Relaxed structures: Mn5Al8

In Mn5Al8, one Al atom in 16 (next to 9 Al and 3 Mn) was replaced by V or Ir. All runs used one cell of 26 atoms, in which the atoms and the lattice relaxed.

V substituting for Al (next to 9 Al and 3 Mn) in Mn5Al8 (R3m), 1 in 16, spin-polarized, relaxed in r2SCAN (doubtful):
{"group": "R3m", "cell": {"a": 12.926, "c": 7.757}, "sites": [["Al", "9b", 0.0828, 0.1655, 0.7223], ["Al", "9b", 0.0998, 0.5499, 0.0525], ["Al", "9b", 0.2161, 0.4322, 0.2016], ["Al", "18c", 0.0473, 0.3458, 0.8309], ["Mn", "3a", 0, 0, 0.9693], ["Mn", "9b", 0.1006, 0.5503, 0.7024], ["Mn", "9b", 0.1409, 0.0705, 0.2232], ["Mn", "9b", 0.2157, 0.4315, 0.5734], ["V", "3a", 0, 0, 0.4837]]}

V substituting for Al (next to 9 Al and 3 Mn) in Mn5Al8 (R3m), 1 in 16, spin-polarized, relaxed in PBEsol:
{"group": "R3m", "cell": {"a": 12.463, "c": 7.579}, "sites": [["Al", "9b", 0.0732, 0.1464, 0.7368], ["Al", "9b", 0.0939, 0.5469, 0.0596], ["Al", "9b", 0.215, 0.4301, 0.1969], ["Al", "18c", 0.0547, 0.3408, 0.819], ["Mn", "3a", 0, 0, 0.9966], ["Mn", "9b", 0.1083, 0.5542, 0.7143], ["Mn", "9b", 0.1359, 0.0679, 0.2212], ["Mn", "9b", 0.2185, 0.437, 0.5694], ["V", "3a", 0, 0, 0.4589]]}

V substituting for Al (next to 9 Al and 3 Mn) in Mn5Al8 (R3m), 1 in 16, spin-polarized, relaxed in r2SCAN+rVV10 (doubtful):
{"group": "R3m", "cell": {"a": 12.948, "c": 7.739}, "sites": [["Al", "9b", 0.0987, 0.5494, 0.136], ["Al", "9b", 0.169, 0.0845, 0.2782], ["Al", "9b", 0.2167, 0.4334, 0.2824], ["Al", "18c", 0.0146, 0.3824, 0.4966], ["Mn", "3a", 0, 0, 0.0508], ["Mn", "9b", 0.0686, 0.1373, 0.7787], ["Mn", "9b", 0.0932, 0.5466, 0.7565], ["Mn", "9b", 0.219, 0.438, 0.6312], ["V", "3a", 0, 0, 0.5159]]}

Ir substituting for Al (next to 9 Al and 3 Mn) in Mn5Al8 (R3m), 1 in 16, spin-polarized, relaxed in r2SCAN (doubtful):
{"group": "R3m", "cell": {"a": 12.631, "c": 7.977}, "sites": [["Al", "9b", 0.0695, 0.139, 0.7466], ["Al", "9b", 0.1005, 0.5502, 0.0719], ["Al", "9b", 0.2162, 0.4323, 0.2248], ["Al", "18c", 0.0032, 0.3783, 0.4589], ["Ir", "3a", 0, 0, 0.486], ["Mn", "3a", 0, 0, 0.0033], ["Mn", "9b", 0.096, 0.548, 0.7068], ["Mn", "9b", 0.1584, 0.0792, 0.2257], ["Mn", "9b", 0.2153, 0.4307, 0.5648]]}

Ir substituting for Al (next to 9 Al and 3 Mn) in Mn5Al8 (R3m), 1 in 16, spin-polarized, relaxed in PBEsol:
{"group": "R3m", "cell": {"a": 12.294, "c": 7.813}, "sites": [["Al", "9b", 0.0726, 0.1453, 0.7423], ["Al", "9b", 0.0958, 0.5479, 0.0556], ["Al", "9b", 0.2159, 0.4318, 0.2005], ["Al", "18c", 0.0518, 0.3394, 0.8177], ["Ir", "3a", 0, 0, 0.4822], ["Mn", "3a", 0, 0, 0.994], ["Mn", "9b", 0.1064, 0.5532, 0.7163], ["Mn", "9b", 0.1348, 0.0674, 0.2089], ["Mn", "9b", 0.2159, 0.4318, 0.5704]]}

Ir substituting for Al (next to 9 Al and 3 Mn) in Mn5Al8 (R3m), 1 in 16, spin-polarized, relaxed in r2SCAN+rVV10 (doubtful):
{"group": "R3m", "cell": {"a": 12.762, "c": 7.966}, "sites": [["Al", "9b", 0.0763, 0.1527, 0.7357], ["Al", "9b", 0.1006, 0.5503, 0.0547], ["Al", "9b", 0.2168, 0.4337, 0.211], ["Al", "18c", 0.038, 0.3386, 0.8146], ["Ir", "3a", 0, 0, 0.4943], ["Mn", "3a", 0, 0, 0.9782], ["Mn", "9b", 0.097, 0.5485, 0.6998], ["Mn", "9b", 0.1491, 0.0745, 0.2214], ["Mn", "9b", 0.2123, 0.4247, 0.5788]]}

Ir substituting for Al (next to 9 Al and 3 Mn) in Mn5Al8 (R3m), 1 in 16, spin-polarized, relaxed in HSE06 (doubtful):
{"group": "R3m", "cell": {"a": 13.004, "c": 8.26}, "sites": [["Al", "9b", 0.1, 0.55, 0.1127], ["Al", "9b", 0.1528, 0.0764, 0.2655], ["Al", "9b", 0.2187, 0.4374, 0.2684], ["Al", "18c", 0.0271, 0.3341, 0.8676], ["Ir", "3a", 0, 0, 0.498], ["Mn", "3a", 0, 0, 0.0227], ["Mn", "9b", 0.0789, 0.1578, 0.7684], ["Mn", "9b", 0.0911, 0.5456, 0.749], ["Mn", "9b", 0.214, 0.428, 0.6393]]}
